Relaxed structures: InGa2Al2P5

Biaxial strain was applied to InGa2Al2P5 in the (001) plane. Positive strain is tensile. Indices refer to the conventional cell of the ordered crystal (I-4m2). The atoms and the rest of the lattice relaxed, so that the only stress is the imposed one.

InGa2Al2P5 (I-4m2), -1.5% biaxial strain in the (001) plane, relaxed in PBEsol (VASP):
{"group": "I-4m2", "cell": {"a": 3.855, "c": 28.138}, "sites": [["Al", "4e", 0, 0, 0.2987], ["Ga", "4e", 0, 0, 0.1043], ["In", "2b", 0, 0, 0.5], ["P", "2c", 0, 0.5, 0.25], ["P", "4f", 0, 0.5, 0.0566], ["P", "4f", 0, 0.5, 0.6527]]}

InGa2Al2P5 (I-4m2), -3% biaxial strain in the (001) plane, relaxed in PBEsol (VASP):
{"group": "I-4m2", "cell": {"a": 3.796, "c": 28.536}, "sites": [["Al", "4e", 0, 0, 0.2988], ["Ga", "4e", 0, 0, 0.1042], ["In", "2b", 0, 0, 0.5], ["P", "2c", 0, 0.5, 0.25], ["P", "4f", 0, 0.5, 0.0566], ["P", "4f", 0, 0.5, 0.6526]]}

InGa2Al2P5 (I-4m2), -4.5% biaxial strain in the (001) plane, relaxed in PBEsol (VASP):
{"group": "I-4m2", "cell": {"a": 3.738, "c": 28.927}, "sites": [["Al", "4e", 0, 0, 0.2988], ["Ga", "4e", 0, 0, 0.1041], ["In", "2b", 0, 0, 0.5], ["P", "2c", 0, 0.5, 0.25], ["P", "4f", 0, 0.5, 0.0566], ["P", "4f", 0, 0.5, 0.6524]]}

InGa2Al2P5 (I-4m2), -4.5% biaxial strain in the (001) plane, other dimensions held, relaxed in PBEsol (VASP):
{"group": "I-4m2", "cell": {"a": 3.738, "c": 27.729}, "sites": [["Al", "4e", 0, 0, 0.2987], ["Ga", "4e", 0, 0, 0.1043], ["In", "2b", 0, 0, 0.5], ["P", "2c", 0, 0.5, 0.25], ["P", "4f", 0, 0.5, 0.0568], ["P", "4f", 0, 0.5, 0.6526]]}
